Computed properties of SrCu4P3 (P4/mmm)

SrCu4P3 was built from SrRh4P3 (P4/mmm) by replacing Rh by Cu.

Method
r2SCAN: meta-GGA DFT (VASP), gave the structure
HSE06: hybrid DFT (VASP), at the r2SCAN geometry
PBEsol: plane-wave DFT (GPAW), relaxed for itself
PET-OMat-S: machine-learned potential, relaxed for itself

Computing times, on virtual CPUs of a shared Intel Xeon server
Method | k-points | One run
r2SCAN (VASP) | 9×9×4 | not given
r2SCAN (GPAW) | 9×9×4 | 2.7 min on 8 CPUs
PBEsol (GPAW) | 9×9×4 | 2.4 min on 2 CPUs
rSCAN (VASP) | 9×9×4 | not given
MS-PBEl (VASP) | 9×9×4 | not given
HSE06 (VASP) | 8×8×4 | not given
HSEsol (VASP) | 8×8×4 | not given
PET-OMat-S | n/a | under 1 s on 1 CPU
One run is the wall time to compute the 8-atom cell from scratch, at fixed geometry with those k-points, plus any analysis of its bands, orbitals and charges, which differs between methods. HSE06 (VASP) takes its exact exchange from every second k-point along each axis. HSEsol (VASP) takes its exact exchange from every second k-point along each axis.

The formation energy's elemental references include orthorhombic P. HSE06 tends to make a metal's bands too wide and its moments too large, so a GGA is often nearer to measurement. The density of states is a broadened average over interpolated bands, and can be 20% or more from the value at the Fermi level itself.

Structure
Tetragonal, P4/mmm (No. 123), with a = 4.072 Å, c = 7.402 Å
P 1b (0, 0, 1/2), 2h (1/2, 1/2, 0.155)
Sr 1a (0, 0, 0)
Cu 4i (0, 1/2, 0.327)

Properties
Method | Formation energy (eV/atom) | Volume per atom (Å³) | Bulk modulus (GPa) | Density of states at E_F (states/eV per atom)
r2SCAN | −0.455 | 15.34 | n/a | 0.28
HSE06 | n/a | n/a | n/a | 0.21
PBEsol | −0.432 | 15.02 | n/a | 0.28
PET-OMat-S | −0.395 | 15.52 | 95 | n/a

It has no band gap in r2SCAN, and the states at the Fermi level are mainly Cu d and P p. It has none in HSE06 or HSEsol either. Local-orbital BLYP in the program SIESTA disagrees on the volume per atom, giving 17.01 Å³.

Stability
At 0 K, PET-OMat-S finds it unstable, with imaginary vibration in a supercell of 32 atoms (down to 45i cm⁻¹).